Relaxed structures: WSn2

The amount of Sb in WSn2 was varied, by putting it in place of one Sn atom in cells of 27 and 9 atoms. In each cell the atoms and the lattice relaxed.

Sb substituting for Sn in WSn2 (P6222), 5.56% Sb, relaxed in PBE (VASP):
27
Lattice="-7.8732 4.548 -0.0152 0 -9.096 0 5.2635 0 7.5612" pbc="T T T"
Sn -6.545 -3.783 1.237
Sn -6.58 -0.77 1.217
Sn -3.912 0.775 1.248
W -1.321 -6.832 1.255
Sn -3.953 -5.314 1.254
Sn -1.286 -3.771 1.261
W -3.926 -2.266 1.255
Sn -1.336 -0.776 1.257
W -6.556 2.273 1.271
W 2.632 -9.029 3.781
Sn -0.01 -7.567 3.765
Sb 2.632 -6.093 3.781
W 0.043 -4.583 3.766
Sn -2.599 -3.019 3.781
Sn 2.632 -2.993 3.781
Sn 0.003 -1.534 3.778
W -2.653 -0.035 3.78
Sn -2.613 3.014 3.768
Sn 3.935 -8.331 6.309
W 1.316 -6.814 6.291
Sn -1.274 -5.324 6.289
Sn 3.97 -5.318 6.329
Sn 1.302 -3.773 6.298
W -1.289 -2.284 6.291
W 3.946 -2.275 6.275
Sn 1.343 -0.766 6.292
Sn -1.324 0.777 6.285

Sb substituting for Sn in WSn2 (P6222), 16.7% Sb, relaxed in PBE (VASP):
9
Lattice="5.2489 0 0.0405 -2.6245 4.5416 -0.0202 0.0588 0 7.632" pbc="T T T"
Sn 1.345 0.772 1.275
W -1.288 2.259 1.287
Sn 1.307 3.77 1.259
W 2.654 0.012 3.836
Sn 0.029 1.54 3.816
Sb 2.654 3.013 3.836
W 1.347 2.259 6.345
Sn 3.963 0.772 6.398
Sn -1.249 3.77 6.373

Sb substituting for Sn in WSn2 (P6222), 16.7% Sb, relaxed in r2SCAN (VASP):
9
Lattice="5.2074 0 0.085 -2.6037 4.4888 -0.0425 0.1234 0 7.5898" pbc="T T T"
Sn 1.375 0.768 1.265
W -1.223 2.218 1.313
Sn 1.333 3.722 1.264
W 2.665 0.03 3.837
Sn 0.062 1.523 3.795
Sb 2.665 2.987 3.837
W 1.347 2.218 6.276
Sn -1.21 3.722 6.325
Sn 3.956 0.768 6.41
